Relaxed structures: Cu9Al2Ge

One point defect at a time was put into Cu9Al2Ge: Cu vacancy (site 1 of 4); Ge-on-Cu antisite (site 2 of 4); O interstitial. The perfect cell has 48 atoms. Its lattice was held, and the atoms relaxed.

Cu9Al2Ge (P4/mmm), relaxed in r2SCAN:
{"group": "P4/mmm", "cell": {"a": 3.668, "c": 10.837}, "sites": [["Al", "2h", 0.5, 0.5, 0.3346], ["Cu", "1a", 0, 0, 0], ["Cu", "2e", 0, 0.5, 0.5], ["Cu", "2g", 0, 0, 0.333], ["Cu", "4i", 0, 0.5, 0.1677], ["Ge", "1c", 0.5, 0.5, 0]]}

Cu9Al2Ge (P4/mmm), relaxed in PBEsol:
{"group": "P4/mmm", "cell": {"a": 3.656, "c": 10.811}, "sites": [["Al", "2h", 0.5, 0.5, 0.3344], ["Cu", "1a", 0, 0, 0], ["Cu", "2e", 0, 0.5, 0.5], ["Cu", "2g", 0, 0, 0.3329], ["Cu", "4i", 0, 0.5, 0.1674], ["Ge", "1c", 0.5, 0.5, 0]]}

Cu9Al2Ge (P4/mmm), relaxed in r2SCAN+D3(BJ):
{"group": "P4/mmm", "cell": {"a": 3.64, "c": 10.759}, "sites": [["Al", "2h", 0.5, 0.5, 0.3346], ["Cu", "1a", 0, 0, 0], ["Cu", "2e", 0, 0.5, 0.5], ["Cu", "2g", 0, 0, 0.3331], ["Cu", "4i", 0, 0.5, 0.1676], ["Ge", "1c", 0.5, 0.5, 0]]}

A neutral Cu vacancy (site 1 of 4) in Cu9Al2Ge (P4/mmm), 48-atom cell, relaxed in r2SCAN:
{"group": "I4/mmm", "cell": {"a": 7.337, "c": 21.673}, "sites": [["Al", "16m", 0.2487, 0.2487, 0.1666], ["Cu", "2b", 0, 0, 0.5], ["Cu", "4c", 0, 0.5, 0], ["Cu", "4e", 0, 0, 0.165], ["Cu", "4e", 0, 0, 0.3341], ["Cu", "8g", 0, 0.5, 0.1668], ["Cu", "16n", 0, 0.2482, 0.0821], ["Cu", "16n", 0, 0.2493, 0.2501], ["Cu", "16n", 0, 0.2508, 0.4163], ["Ge", "8h", 0.2485, 0.2485, 0]]}

A neutral Cu vacancy (site 1 of 4) in Cu9Al2Ge (P4/mmm), 48-atom cell, relaxed in PBEsol:
{"group": "I4/mmm", "cell": {"a": 7.311, "c": 21.622}, "sites": [["Al", "16m", 0.249, 0.249, 0.1665], ["Cu", "2b", 0, 0, 0.5], ["Cu", "4c", 0, 0.5, 0], ["Cu", "4e", 0, 0, 0.1651], ["Cu", "4e", 0, 0, 0.3342], ["Cu", "8g", 0, 0.5, 0.1667], ["Cu", "16n", 0, 0.248, 0.0822], ["Cu", "16n", 0, 0.2493, 0.25], ["Cu", "16n", 0, 0.2508, 0.4165], ["Ge", "8h", 0.2474, 0.2474, 0]]}

A neutral Cu vacancy (site 1 of 4) in Cu9Al2Ge (P4/mmm), 48-atom cell, relaxed in r2SCAN+D3(BJ):
{"group": "I4/mmm", "cell": {"a": 7.281, "c": 21.517}, "sites": [["Al", "16m", 0.2487, 0.2487, 0.1665], ["Cu", "2b", 0, 0, 0.5], ["Cu", "4c", 0, 0.5, 0], ["Cu", "4e", 0, 0, 0.1652], ["Cu", "4e", 0, 0, 0.3341], ["Cu", "8g", 0, 0.5, 0.1667], ["Cu", "16n", 0, 0.2477, 0.082], ["Cu", "16n", 0, 0.2494, 0.2501], ["Cu", "16n", 0, 0.2509, 0.4163], ["Ge", "8h", 0.2481, 0.2481, 0]]}

A neutral Ge-on-Cu antisite (site 2 of 4) in Cu9Al2Ge (P4/mmm), 48-atom cell, relaxed in r2SCAN:
{"group": "Immm", "cell": {"a": 7.337, "b": 7.337, "c": 21.673}, "sites": [["Al", "8l", 0, 0.2521, 0.4178], ["Al", "8l", 0, 0.2585, 0.0858], ["Cu", "2b", 0, 0.5, 0.5], ["Cu", "2c", 0, 0, 0.5], ["Cu", "2d", 0, 0.5, 0], ["Cu", "4i", 0, 0, 0.1672], ["Cu", "4i", 0, 0, 0.335], ["Cu", "4j", 0, 0.5, 0.1686], ["Cu", "4j", 0, 0.5, 0.3331], ["Cu", "8m", 0.2484, 0, 0.2503], ["Cu", "8m", 0.2489, 0, 0.0847], ["Cu", "8m", 0.2493, 0, 0.4164], ["Cu", "8n", 0.2489, 0.2521, 0], ["Cu", "16o", 0.2489, 0.2502, 0.3336], ["Ge", "2a", 0, 0, 0], ["Ge", "8l", 0, 0.2494, 0.2506]]}

A neutral Ge-on-Cu antisite (site 2 of 4) in Cu9Al2Ge (P4/mmm), 48-atom cell, relaxed in PBEsol:
{"group": "Immm", "cell": {"a": 7.311, "b": 7.311, "c": 21.622}, "sites": [["Al", "8l", 0, 0.2522, 0.4176], ["Al", "8l", 0, 0.2588, 0.086], ["Cu", "2b", 0, 0.5, 0.5], ["Cu", "2c", 0, 0, 0.5], ["Cu", "2d", 0, 0.5, 0], ["Cu", "4i", 0, 0, 0.1671], ["Cu", "4i", 0, 0, 0.3348], ["Cu", "4j", 0, 0.5, 0.1688], ["Cu", "4j", 0, 0.5, 0.3329], ["Cu", "8m", 0.2482, 0, 0.2502], ["Cu", "8m", 0.249, 0, 0.0847], ["Cu", "8m", 0.2491, 0, 0.4164], ["Cu", "8n", 0.2491, 0.2523, 0], ["Cu", "16o", 0.2488, 0.2502, 0.3335], ["Ge", "2a", 0, 0, 0], ["Ge", "8l", 0, 0.2493, 0.2505]]}

A neutral Ge-on-Cu antisite (site 2 of 4) in Cu9Al2Ge (P4/mmm), 48-atom cell, relaxed in r2SCAN+D3(BJ):
{"group": "Immm", "cell": {"a": 7.281, "b": 7.281, "c": 21.517}, "sites": [["Al", "8l", 0, 0.252, 0.4178], ["Al", "8l", 0, 0.2584, 0.0858], ["Cu", "2b", 0, 0.5, 0.5], ["Cu", "2c", 0, 0, 0.5], ["Cu", "2d", 0, 0.5, 0], ["Cu", "4i", 0, 0, 0.1672], ["Cu", "4i", 0, 0, 0.3349], ["Cu", "4j", 0, 0.5, 0.1686], ["Cu", "4j", 0, 0.5, 0.3332], ["Cu", "8m", 0.2485, 0, 0.2503], ["Cu", "8m", 0.2488, 0, 0.0846], ["Cu", "8m", 0.2492, 0, 0.4165], ["Cu", "8n", 0.2488, 0.2519, 0], ["Cu", "16o", 0.249, 0.2502, 0.3336], ["Ge", "2a", 0, 0, 0], ["Ge", "8l", 0, 0.2494, 0.2505]]}

A neutral O interstitial in Cu9Al2Ge (P4/mmm), 48-atom cell, relaxed in r2SCAN:
49
Lattice="0 7.3369 0 -7.3369 0 0 3.6685 3.6685 10.8367" pbc="T T T"
Cu -0.037 5.503 1.499
Cu -0.037 1.834 1.745
Cu -3.706 1.834 1.794
Cu -5.514 3.654 1.796
Cu -1.898 3.654 1.796
Cu -3.706 5.503 1.816
Cu -5.514 7.352 1.796
Cu -1.898 7.352 1.796
Al -5.483 1.834 3.63
Al -1.929 1.834 3.63
Cu -0.037 3.417 3.622
Cu -3.706 3.677 3.609
Al -5.52 5.503 3.634
Al -1.892 5.503 3.634
O -0.037 5.503 3.561
Cu -3.706 7.329 3.609
Cu -0.037 7.588 3.622
Cu -1.899 3.661 5.445
Cu 1.825 3.661 5.445
Cu -3.706 5.503 5.441
Cu -1.899 7.344 5.445
Cu 1.825 7.344 5.445
Cu -3.706 9.171 5.45
Cu -0.037 9.171 5.5
Cu -0.037 5.503 5.656
Al -1.898 5.503 7.239
Al 1.823 5.503 7.239
Al -1.881 9.171 7.239
Al 1.806 9.171 7.239
Cu -0.037 3.639 7.258
Cu -3.706 3.663 7.27
Cu -3.706 7.343 7.27
Cu -0.037 7.367 7.258
Cu -1.866 3.672 9.023
Cu 1.791 3.672 9.023
Cu -3.706 5.503 9.018
Cu -0.037 5.503 8.999
Cu -1.866 7.333 9.023
Cu 1.791 7.333 9.023
Cu -0.037 9.171 9.011
Cu -3.706 9.171 9.053
Cu -0.037 3.668 10.808
Cu 3.631 3.726 10.792
Ge -1.851 5.503 10.817
Ge 1.776 5.503 10.817
Cu -0.037 7.337 10.808
Cu 3.631 7.279 10.792
Ge -1.832 9.171 10.809
Ge 1.757 9.171 10.809

A neutral O interstitial in Cu9Al2Ge (P4/mmm), 48-atom cell, relaxed in PBEsol:
49
Lattice="0 7.3114 0 -7.3114 0 0 3.6557 3.6557 10.8109" pbc="T T T"
Cu -0.037 5.484 1.503
Cu -0.037 1.828 1.743
Cu -3.693 1.828 1.79
Cu -5.499 3.644 1.791
Cu -1.887 3.644 1.791
Cu -3.693 5.484 1.803
Cu -5.499 7.323 1.791
Cu -1.887 7.323 1.791
Al -5.469 1.828 3.618
Al -1.917 1.828 3.618
Cu -0.037 3.414 3.614
Cu -3.693 3.658 3.6
Al -5.484 5.484 3.622
Al -1.902 5.484 3.622
O -0.037 5.484 3.552
Cu -3.693 7.309 3.6
Cu -0.037 7.553 3.614
Cu -1.89 3.651 5.43
Cu 1.816 3.651 5.43
Cu -3.693 5.484 5.433
Cu -1.89 7.317 5.43
Cu 1.816 7.317 5.43
Cu -3.693 9.139 5.434
Cu -0.037 9.139 5.485
Cu -0.037 5.484 5.634
Cu -0.037 3.627 7.241
Al -1.888 5.484 7.226
Al 1.814 5.484 7.226
Cu -0.037 7.34 7.241
Al -1.875 9.139 7.222
Al 1.8 9.139 7.222
Cu -3.693 3.65 7.251
Cu -3.693 7.317 7.251
Cu -1.86 3.659 9.004
Cu 1.785 3.659 9.004
Cu -3.693 5.484 8.999
Cu -0.037 5.484 8.984
Cu -1.86 7.308 9.004
Cu 1.785 7.308 9.004
Cu -3.693 9.139 9.031
Cu -0.037 9.139 8.992
Cu -0.037 3.656 10.784
Cu 3.618 3.712 10.767
Ge -1.845 5.484 10.794
Ge 1.771 5.484 10.794
Cu -0.037 7.311 10.784
Cu 3.618 7.255 10.767
Ge -1.828 9.139 10.781
Ge 1.753 9.139 10.781

A neutral O interstitial in Cu9Al2Ge (P4/mmm), 48-atom cell, relaxed in r2SCAN+D3(BJ):
49
Lattice="0 7.2808 0 -7.2808 0 0 3.6404 3.6404 10.7586" pbc="T T T"
Cu -0.037 5.461 1.498
Cu -0.037 1.82 1.732
Cu -3.678 1.82 1.781
Cu -5.474 3.628 1.783
Cu -1.881 3.628 1.783
Cu -3.678 5.461 1.799
Cu -5.474 7.293 1.783
Cu -1.881 7.293 1.783
O -0.037 5.461 3.54
Al -5.442 1.82 3.603
Al -1.913 1.82 3.603
Cu -0.037 3.396 3.594
Cu -3.678 3.646 3.584
Al -5.469 5.461 3.607
Al -1.886 5.461 3.607
Cu -3.678 7.275 3.584
Cu -0.037 7.525 3.594
Cu -1.883 3.634 5.404
Cu 1.809 3.634 5.404
Cu -3.678 5.461 5.403
Cu -1.883 7.287 5.404
Cu 1.809 7.287 5.404
Cu -3.678 9.101 5.41
Cu -0.037 9.101 5.459
Cu -0.037 5.461 5.611
Cu -3.678 3.634 7.216
Cu -0.037 3.611 7.206
Al -1.883 5.461 7.188
Al 1.809 5.461 7.188
Cu -3.678 7.287 7.216
Cu -0.037 7.31 7.206
Al -1.866 9.101 7.186
Al 1.792 9.101 7.186
Cu -0.037 5.461 8.935
Cu -0.037 9.101 8.948
Cu -1.852 3.644 8.958
Cu 1.778 3.644 8.958
Cu -3.678 5.461 8.955
Cu -1.852 7.277 8.958
Cu 1.778 7.277 8.958
Cu -3.678 9.101 8.986
Cu -0.037 3.64 10.731
Cu 3.603 3.694 10.715
Ge -1.837 5.461 10.74
Ge 1.763 5.461 10.74
Cu 3.603 7.227 10.715
Cu -0.037 7.281 10.731
Ge -1.82 9.101 10.731
Ge 1.746 9.101 10.731
